Relaxed structures: SrTiO3

The amount of Bi in SrTiO3 was varied, by putting it in place of one Sr atom in cells of 40 and 20 atoms. In each cell the atoms and the lattice relaxed.

Bi substituting for Sr in SrTiO3 (I4/mcm), 12.5% Bi, relaxed in r2SCAN (doubtful: the result may have an error that comes from the set-up or the analysis):
40
Lattice="5.5444 -5.5444 0.0165 -5.507 -5.507 -0.0001 -0.0305 5.5374 -7.8702" pbc="T T T"
O -1.173 -3.943 -7.803
O 1.191 -1.58 -7.803
O -3.986 1.234 -7.794
O 1.529 1.225 -7.727
Bi -0.24 -2.515 -6.182
O -0.038 -5.617 -5.888
O -2.582 -2.658 -5.894
O 2.865 -2.715 -5.888
O -0.095 -0.17 -5.895
Sr 2.773 -0.019 -5.862
Sr -2.804 0.051 -5.872
Sr -0.031 2.784 -5.861
O 1.335 1.419 -4.077
Ti 0.008 -5.5 -3.974
O 1.379 -4.131 -3.952
Ti 2.747 -2.761 -3.974
O -1.42 -4.206 -3.878
Ti -2.762 -2.749 -3.909
O -4.093 -1.339 -3.95
O 1.453 -1.333 -3.878
Ti -0.005 0.008 -3.91
O -1.414 1.34 -3.949
O -1.31 -6.95 -3.828
O -1.332 -1.421 -3.805
Sr -0.009 -2.744 -2.053
Sr 0.014 -8.275 -2.019
Sr -2.746 -5.514 -1.993
Sr 2.783 -5.536 -2.026
O -2.835 -2.816 -1.959
O 0.064 0.082 -1.958
O 0.103 -5.493 -1.927
O 2.74 -2.855 -1.927
O 4.019 -6.771 -0.081
Ti 0.023 -5.458 -0.059
Ti 2.705 -2.775 -0.059
O -1.442 -6.818 -0.007
Ti -5.496 -5.51 -0.005
O -1.204 -4.013 -0.003
Ti -2.752 -2.766 -0.005
O 1.26 -1.549 -0.002

Bi substituting for Sr in SrTiO3 (I4/mcm), 12.5% Bi, relaxed in PBEsol (doubtful: the result may have an error that comes from the set-up or the analysis):
40
Lattice="5.5046 -5.5046 0.0079 -5.4854 -5.4854 0.0001 -0.0152 5.5008 -7.8388" pbc="T T T"
O -1.134 -3.898 -7.789
O 1.155 -1.608 -7.789
O 1.573 1.17 -7.809
O -1.499 -1.244 -7.743
Bi -0.237 -2.504 -6.129
O 0.009 -5.529 -5.875
O 2.786 -2.751 -5.875
O -2.649 -2.747 -5.88
O 0.005 -0.093 -5.88
Sr 2.754 -0.01 -5.842
Sr -2.795 0.053 -5.846
Sr -0.028 2.772 -5.834
Ti 0.002 -5.474 -3.952
Ti 2.732 -2.744 -3.952
O 1.283 1.46 -3.972
O -1.265 -6.963 -3.902
O -1.463 -4.231 -3.862
O 1.321 -4.063 -3.865
Ti -2.752 -2.745 -3.902
O -1.27 -1.472 -3.912
O -4.025 -1.291 -3.936
O 1.489 -1.279 -3.862
Ti 0.002 0.009 -3.902
O -1.451 1.282 -3.937
Sr 0.011 -8.239 -2.016
Sr -2.731 -5.497 -1.984
Sr 2.764 -5.506 -2.024
O -2.763 -2.74 -1.956
Sr -0.014 -2.728 -2.047
O -0.003 0.02 -1.956
O 0.027 -5.529 -1.929
O 2.786 -2.77 -1.929
Ti 0.018 -5.432 -0.054
Ti 2.689 -2.761 -0.054
O 3.954 -6.698 -0.013
Ti -5.473 -5.487 -0.001
O -3.905 -4.323 -0.004
O -1.169 -3.957 -0.004
Ti -2.738 -2.752 -0.001
O 1.214 -1.574 -0.004

Bi substituting for Sr in SrTiO3 (I4/mcm), 12.5% Bi, relaxed in r2SCAN+rVV10 (doubtful: the result may have an error that comes from the set-up or the analysis):
40
Lattice="5.53 -5.5301 0.018 -5.4873 -5.4873 0 -0.0343 5.5215 -7.8437" pbc="T T T"
O -1.169 -3.926 -7.775
O 1.183 -1.574 -7.775
Ti -5.508 0.032 -7.843
O -3.978 1.234 -7.75
O 1.519 1.225 -7.676
Bi -0.215 -2.528 -6.125
O -0.053 -5.609 -5.87
O 2.866 -2.69 -5.87
O -2.551 -2.624 -5.878
O -0.119 -0.193 -5.878
Sr -2.789 0.047 -5.852
Sr 2.765 -0.021 -5.84
Sr -0.031 2.775 -5.846
O 1.327 1.417 -4.092
Ti 0.012 -5.485 -3.953
O 1.366 -4.109 -3.972
Ti 2.742 -2.754 -3.953
O -1.419 -4.192 -3.869
Ti -2.752 -2.739 -3.892
O -4.077 -1.328 -3.941
O 1.448 -1.325 -3.869
Ti -0.004 0.009 -3.891
O -1.416 1.334 -3.941
O -1.302 -6.929 -3.795
O -1.323 -1.42 -3.772
Sr 0.017 -8.248 -2.001
Sr -2.734 -5.496 -1.979
Sr 2.777 -5.519 -2.012
O -2.843 -2.819 -1.955
Sr -0.003 -2.739 -2.032
O 0.076 0.099 -1.955
O 0.126 -5.457 -1.927
O 2.714 -2.869 -1.927
O -1.445 -6.785 -0.056
O 4.007 -6.751 -0.1
Ti 0.022 -5.452 -0.053
Ti 2.708 -2.765 -0.053
O -1.201 -3.997 -0.002
Ti -2.739 -2.755 0.001
O 1.254 -1.543 -0.002

Bi substituting for Sr in SrTiO3 (I4/mcm), 12.5% Bi, relaxed in HSE06 (doubtful: the result may have an error that comes from the set-up or the analysis):
40
Lattice="5.5253 -5.5253 0.0147 -5.494 -5.4941 -0.0001 -0.0262 5.5202 -7.8471" pbc="T T T"
O -1.161 -3.935 -7.784
O 1.189 -1.585 -7.784
O -1.455 -1.292 -7.795
O -3.963 1.218 -7.809
O 1.541 1.207 -7.758
Ti -2.779 2.764 -7.846
Bi -0.263 -2.485 -6.174
O -0.01 -5.576 -5.873
O -2.611 -2.694 -5.883
O 2.831 -2.737 -5.873
O -0.052 -0.135 -5.883
Sr 2.763 -0.016 -5.841
Sr -2.807 0.06 -5.847
Sr -0.038 2.784 -5.83
Ti 0.005 -5.482 -3.959
Ti 2.735 -2.752 -3.959
O 1.336 1.412 -4.02
O -1.313 -6.928 -3.86
O -1.412 -4.191 -3.868
O 1.381 -4.128 -3.899
Ti -2.757 -2.742 -3.899
O -4.084 -1.343 -3.937
O 1.445 -1.335 -3.868
Ti -0.004 0.01 -3.899
O -1.403 1.337 -3.937
O -1.331 -1.416 -3.849
Sr -0.02 -2.727 -2.059
Sr 0.011 -8.252 -2.018
Sr -2.745 -5.496 -1.998
Sr 2.776 -5.523 -2.024
O -2.797 -2.781 -1.954
O 0.035 0.051 -1.953
O 0.065 -5.508 -1.918
O 2.762 -2.811 -1.918
Ti 0.021 -5.431 -0.058
Ti 2.684 -2.767 -0.059
O 4.009 -6.754 -0.043
Ti -5.487 -5.49 0
O -1.196 -4.007 -0.005
O 1.261 -1.55 -0.004

Bi substituting for Sr in SrTiO3 (I4/mcm), 25% Bi, relaxed in r2SCAN (doubtful: the result may have an error that comes from the set-up or the analysis):
{"group": "Amm2", "cell": {"a": 7.898, "b": 7.838, "c": 7.828}, "sites": [["Bi", "2a", 0, 0, 0.0605], ["O", "4c", 0.2422, 0, 0.77], ["O", "4c", 0.2502, 0, 0.2167], ["O", "4d", 0, 0.227, 0.2381], ["O", "4e", 0.5, 0.2462, 0.7508], ["O", "8f", 0.2519, 0.225, 0.4978], ["Sr", "2a", 0, 0, 0.5189], ["Sr", "2b", 0.5, 0, 0.0036], ["Sr", "2b", 0.5, 0, 0.5028], ["Ti", "8f", 0.2545, 0.2456, 0.7568]]}

Bi substituting for Sr in SrTiO3 (I4/mcm), 25% Bi, relaxed in PBEsol (doubtful: the result may have an error that comes from the set-up or the analysis):
{"group": "Amm2", "cell": {"a": 7.859, "b": 7.787, "c": 7.769}, "sites": [["Bi", "2a", 0, 0, 0.0517], ["O", "4c", 0.2309, 0, 0.7783], ["O", "4c", 0.2585, 0, 0.2148], ["O", "4d", 0, 0.222, 0.2405], ["O", "4e", 0.5, 0.2365, 0.7524], ["O", "8f", 0.2511, 0.2208, 0.4997], ["Sr", "2a", 0, 0, 0.5176], ["Sr", "2b", 0.5, 0, 0.4973], ["Sr", "2b", 0.5, 0, 0.9991], ["Ti", "8f", 0.2536, 0.2462, 0.7547]]}

Bi substituting for Sr in SrTiO3 (I4/mcm), 25% Bi, relaxed in r2SCAN+rVV10 (doubtful: the result may have an error that comes from the set-up or the analysis):
{"group": "Amm2", "cell": {"a": 7.878, "b": 7.809, "c": 7.793}, "sites": [["Bi", "2a", 0, 0, 0.0568], ["O", "4c", 0.2373, 0, 0.7733], ["O", "4c", 0.2536, 0, 0.2161], ["O", "4d", 0, 0.2242, 0.2393], ["O", "4e", 0.5, 0.2421, 0.7517], ["O", "8f", 0.2514, 0.2234, 0.4988], ["Sr", "2a", 0, 0, 0.5177], ["Sr", "2b", 0.5, 0, 0.0017], ["Sr", "2b", 0.5, 0, 0.5], ["Ti", "8f", 0.2541, 0.2458, 0.7557]]}

Bi substituting for Sr in SrTiO3 (I4/mcm), 25% Bi, relaxed in HSE06 (doubtful: the result may have an error that comes from the set-up or the analysis):
{"group": "Amm2", "cell": {"a": 7.875, "b": 7.816, "c": 7.804}, "sites": [["Bi", "2a", 0, 0, 0.0625], ["O", "4c", 0.2441, 0, 0.7675], ["O", "4c", 0.249, 0, 0.2197], ["O", "4d", 0, 0.2275, 0.238], ["O", "4e", 0.5, 0.2474, 0.7508], ["O", "8f", 0.2519, 0.2277, 0.4978], ["Sr", "2a", 0, 0, 0.5179], ["Sr", "2b", 0.5, 0, 0.0045], ["Sr", "2b", 0.5, 0, 0.5025], ["Ti", "8f", 0.2548, 0.2452, 0.7561]]}
